Relaxed structures: La2FeAlO6

In La2FeAlO6, every La atom was replaced by Y or Bi. Each began in the structure of La2FeAlO6, and the atoms and the lattice relaxed within its symmetry.

Y2FeAlO6 (P4/mmm), held on the lattice of La2FeAlO6, spin-polarized, relaxed in PBE (VASP):
{"group": "P4/mmm", "cell": {"a": 3.818, "c": 7.712}, "sites": [["Al", "1a", 0, 0, 0], ["Fe", "1b", 0, 0, 0.5], ["O", "2e", 0, 0.5, 0.5], ["O", "2f", 0, 0.5, 0], ["O", "2g", 0, 0, 0.2456], ["Y", "2h", 0.5, 0.5, 0.2493]]}
